Relaxed structures: SnHf2MoS8

In SnHf2MoS8, every Hf atom was replaced by Ti or Zr. Each began in the structure of SnHf2MoS8, and the atoms and the lattice relaxed within its symmetry.

SnTi2MoS8 (P3m1), unstable to distortion according to a learned potential, relaxed in PBE+D3(BJ) (VASP):
{"group": "P3m1", "cell": {"a": 3.406, "c": 22.492}, "sites": [["Mo", "1a", 0, 0, 0.9938], ["S", "1b", "1/3", "2/3", 0.0588], ["S", "1b", "1/3", "2/3", 0.3187], ["S", "1b", "1/3", "2/3", 0.569], ["S", "1b", "1/3", "2/3", 0.8137], ["S", "1c", "2/3", "1/3", 0.1792], ["S", "1c", "2/3", "1/3", 0.4435], ["S", "1c", "2/3", "1/3", 0.6883], ["S", "1c", "2/3", "1/3", 0.9289], ["Sn", "1a", 0, 0, 0.2491], ["Ti", "1a", 0, 0, 0.5063], ["Ti", "1a", 0, 0, 0.7507]]}

SnTi2MoS8 (P3m1), held on the lattice of SnHf2MoS8, relaxed in PBE+D3(BJ) (VASP):
{"group": "P3m1", "cell": {"a": 3.528, "c": 22.858}, "sites": [["Mo", "1a", 0, 0, 0.9938], ["S", "1b", "1/3", "2/3", 0.0553], ["S", "1b", "1/3", "2/3", 0.3151], ["S", "1b", "1/3", "2/3", 0.5664], ["S", "1b", "1/3", "2/3", 0.8113], ["S", "1c", "2/3", "1/3", 0.1811], ["S", "1c", "2/3", "1/3", 0.4469], ["S", "1c", "2/3", "1/3", 0.6918], ["S", "1c", "2/3", "1/3", 0.9323], ["Sn", "1a", 0, 0, 0.2482], ["Ti", "1a", 0, 0, 0.5067], ["Ti", "1a", 0, 0, 0.7513]]}
